Relaxed structures: Ge4SSe3

One point defect at a time was put into Ge4SSe3: Se vacancy (site 1 of 3); S-on-Se antisite (site 2 of 3). The perfect cell has 32 atoms. Its lattice was held, and the atoms relaxed.

Ge4SSe3 (P21/m), relaxed in r2SCAN+rVV10 (our DFT code):
{"group": "P2_1/m", "cell": {"a": 9.028, "b": 3.758, "c": 10.907, "beta": 90.24}, "sites": [["Ge", "2e", 0.0526, 0.75, 0.8678], ["Ge", "2e", 0.1815, 0.75, 0.3769], ["Ge", "2e", 0.307, 0.25, 0.6201], ["Ge", "2e", 0.4406, 0.25, 0.1256], ["S", "2e", 0.0086, 0.25, 0.3493], ["Se", "2e", 0.2422, 0.25, 0.8476], ["Se", "2e", 0.2516, 0.75, 0.1484], ["Se", "2e", 0.4963, 0.75, 0.646]]}

Ge4SSe3 (P21/m), relaxed in LDA (GPAW) (doubtful: it relaxed to a cell whose proportions differ from the given one's by over 8%):
{"group": "P2_1/m", "cell": {"a": 8.318, "b": 3.789, "c": 10.545, "beta": 90.26}, "sites": [["Ge", "2e", 0.0471, 0.75, 0.8714], ["Ge", "2e", 0.1851, 0.75, 0.3839], ["Ge", "2e", 0.3004, 0.25, 0.6149], ["Ge", "2e", 0.4469, 0.25, 0.12], ["S", "2e", 0.0025, 0.75, 0.6436], ["Se", "2e", 0.2414, 0.75, 0.1441], ["Se", "2e", 0.2529, 0.25, 0.8531], ["Se", "2e", 0.4946, 0.25, 0.3583]]}

A neutral Se vacancy (site 1 of 3) in Ge4SSe3 (P21/m), 32-atom cell, relaxed in r2SCAN+rVV10 (our DFT code):
31
Lattice="0 -7.5151 0 9.0277 0 0.0184 0.0228 3.7575 10.9068" pbc="T T T"
Ge 5.05 -4.697 1.349
Ge 0.48 -4.697 1.415
Ge 5.024 -0.939 1.438
Ge 0.457 -0.939 1.463
Se 2.187 -6.587 1.638
Se 6.753 -6.582 1.628
Se 2.187 -2.806 1.638
Se 6.753 -2.812 1.628
Se 4.485 -4.697 3.837
S 8.968 -4.697 3.798
S 8.957 -0.939 3.847
Se 4.49 -0.939 3.93
Ge 2.769 -2.829 4.142
Ge 7.401 -2.831 4.115
Ge 2.769 0.951 4.142
Ge 7.401 0.952 4.115
Ge 6.304 -4.697 6.779
Ge 1.694 -0.939 6.8
Ge 6.312 -0.939 6.885
Ge 1.882 -4.697 6.971
S 0.211 -2.878 7.109
Se 4.589 -2.826 7.096
Se 4.589 0.947 7.096
S 0.211 0.999 7.109
Se 6.907 2.818 9.243
Se 2.286 -0.939 9.283
Se 6.962 -0.939 9.321
Ge 3.587 -3.196 9.371
Ge 3.587 1.317 9.371
Ge 8.668 -2.853 9.467
Ge 8.668 0.975 9.467

A neutral Se vacancy (site 1 of 3) in Ge4SSe3 (P21/m), 32-atom cell, relaxed in rVV10 (our DFT code):
31
Lattice="0 -7.7903 0 8.962 0 0.0297 0.0357 3.8951 11.1739" pbc="T T T"
Ge 5.035 -4.869 1.401
Ge 0.513 -4.869 1.464
Ge 0.499 -0.974 1.496
Ge 5.023 -0.974 1.482
Se 2.268 -6.828 1.623
Se 6.788 -6.821 1.647
Se 2.268 -2.91 1.623
Se 6.788 -2.917 1.647
S 0.045 -4.869 3.896
S 0.023 -0.974 3.931
Se 4.531 -4.869 3.968
Se 4.541 -0.974 4.04
Ge 2.774 -2.932 4.213
Ge 7.402 -2.934 4.207
Ge 2.774 0.984 4.213
Ge 7.402 0.987 4.207
Ge 6.24 -4.869 6.961
Ge 1.637 -0.974 6.995
Ge 6.24 -0.974 7.062
Ge 1.822 -4.869 7.2
Se 4.474 -2.927 7.229
Se 4.474 0.979 7.229
S 0.125 -2.981 7.292
S 0.125 1.033 7.292
Se 2.222 -0.974 9.544
Se 6.738 2.921 9.512
Ge 3.607 -3.263 9.625
Se 6.774 -0.974 9.588
Ge 3.607 1.316 9.625
Ge 8.533 -2.943 9.722
Ge 8.533 0.996 9.722

A neutral Se vacancy (site 1 of 3) in Ge4SSe3 (P21/m), 32-atom cell, relaxed in LDA (GPAW) (doubtful: it relaxed to a cell whose proportions differ from the given one's by over 8%):
31
Lattice="0 -7.5776 0 8.3176 0 0.0195 0.0231 3.7888 10.5445" pbc="T T T"
Ge 4.575 -4.736 1.226
Ge 0.396 -4.736 1.319
Ge 4.565 -0.947 1.334
Ge 0.366 -0.947 1.365
Se 2.108 -6.643 1.504
Se 6.302 -6.637 1.514
Se 2.108 -2.829 1.504
Se 6.302 -2.834 1.514
S 0.054 -4.736 3.716
Se 4.213 -4.736 3.746
S 0.033 -0.947 3.768
Se 4.215 -0.947 3.836
Ge 6.792 -2.854 4.033
Ge 6.792 0.959 4.033
Ge 2.491 -2.863 4.053
Ge 2.491 0.969 4.053
Ge 5.867 -4.736 6.479
Ge 1.587 -0.947 6.544
Ge 5.874 -0.947 6.547
Ge 1.78 -4.736 6.759
Se 4.144 -2.835 6.771
Se 4.144 0.941 6.771
S 0.102 -2.907 6.854
S 0.102 1.012 6.854
Se 2.065 -0.947 9.037
Se 6.254 -0.947 9.049
Se 6.206 2.842 8.997
Ge 3.455 -3.191 9.161
Ge 7.965 -2.843 9.24
Ge 7.965 0.949 9.24
Ge 3.455 1.296 9.161

A neutral S-on-Se antisite (site 2 of 3) in Ge4SSe3 (P21/m), 32-atom cell, relaxed in r2SCAN+rVV10 (our DFT code):
32
Lattice="0 -7.5151 0 9.0277 0 0.0184 0.0228 3.7575 10.9068" pbc="T T T"
Ge 0.53 -4.756 1.45
Ge 5.053 -4.7 1.369
Ge 0.53 -0.881 1.45
Ge 5.053 -0.936 1.369
Se 6.765 -6.576 1.633
Se 6.758 -2.818 1.623
S 2.129 -6.576 1.748
Se 2.204 -2.818 1.666
S 8.964 -4.698 3.827
S 8.964 -0.938 3.827
Se 4.466 -4.71 3.852
Se 4.466 -0.926 3.852
Ge 2.776 -2.818 4.142
Ge 7.404 -2.818 4.111
Ge 2.732 0.939 4.096
Ge 7.399 0.939 4.127
Ge 1.657 -4.696 6.81
Ge 6.266 -4.699 6.773
Ge 1.657 -0.94 6.81
Ge 6.266 -0.937 6.773
S 0.095 -2.818 7.098
Se 4.561 -2.818 7.053
S 0.096 0.939 7.104
Se 4.555 0.939 7.054
Se 2.295 -0.943 9.307
Se 6.86 -0.939 9.255
Se 2.295 2.822 9.307
Se 6.86 2.818 9.255
Ge 4.004 -2.818 9.547
Ge 8.572 -2.818 9.481
Ge 4.003 0.939 9.547
Ge 8.572 0.939 9.484

A neutral S-on-Se antisite (site 2 of 3) in Ge4SSe3 (P21/m), 32-atom cell, relaxed in rVV10 (our DFT code):
32
Lattice="0 -7.7903 0 8.962 0 0.0297 0.0357 3.8951 11.1739" pbc="T T T"
Ge 5.053 -4.87 1.426
Ge 5.053 -0.973 1.426
Ge 0.576 -4.934 1.507
Ge 0.576 -0.909 1.507
Se 6.802 -2.921 1.641
Se 6.808 -6.816 1.655
Se 2.288 -2.921 1.674
S 2.213 -6.816 1.764
S 0.031 -4.87 3.934
S 0.031 -0.973 3.934
Se 4.524 -4.882 3.981
Se 4.524 -0.961 3.981
Ge 2.791 -2.921 4.227
Ge 7.4 -2.921 4.206
Ge 2.748 0.974 4.178
Ge 7.395 0.974 4.226
Ge 1.606 -4.868 6.989
Ge 6.198 -4.87 6.965
Ge 1.606 -0.975 6.989
Ge 6.198 -0.973 6.965
Se 4.451 -2.921 7.213
Se 4.444 0.974 7.201
S 8.972 -2.921 7.271
S 8.976 0.974 7.275
Se 6.724 -0.973 9.522
Se 6.724 2.921 9.522
Se 2.199 -0.977 9.566
Se 2.199 2.924 9.566
Ge 8.478 -2.921 9.699
Ge 8.479 0.974 9.704
Ge 3.946 -2.921 9.778
Ge 3.951 0.974 9.765

A neutral S-on-Se antisite (site 2 of 3) in Ge4SSe3 (P21/m), 32-atom cell, relaxed in LDA (GPAW) (doubtful: it relaxed to a cell whose proportions differ from the given one's by over 8%):
32
Lattice="0 -7.5776 0 8.3176 0 0.0195 0.0231 3.7888 10.5445" pbc="T T T"
Ge 4.606 -4.734 1.268
Ge 4.606 -0.949 1.268
Ge 0.452 -4.797 1.357
Ge 0.452 -0.886 1.357
Se 6.322 -6.63 1.537
Se 6.315 -2.842 1.521
S 2.055 -6.63 1.615
Se 2.124 -2.842 1.551
S 0.038 -4.737 3.759
Se 4.195 -4.75 3.775
S 0.038 -0.946 3.759
Se 4.195 -0.934 3.775
Ge 6.794 -2.842 4.043
Ge 2.463 0.947 3.996
Ge 2.507 -2.842 4.058
Ge 6.789 0.947 4.066
Ge 1.552 -4.735 6.51
Ge 5.826 -4.738 6.499
Ge 1.552 -0.949 6.51
Ge 5.826 -0.946 6.499
Se 4.124 -2.842 6.783
S 8.306 -2.842 6.809
Se 4.116 0.947 6.773
S 8.31 0.947 6.814
Se 2.028 -0.951 9.047
Se 6.23 -0.948 9.012
Se 2.028 2.845 9.047
Se 6.23 2.842 9.012
Ge 7.944 -2.842 9.207
Ge 7.945 0.947 9.213
Ge 3.74 -2.842 9.298
Ge 3.742 0.947 9.284
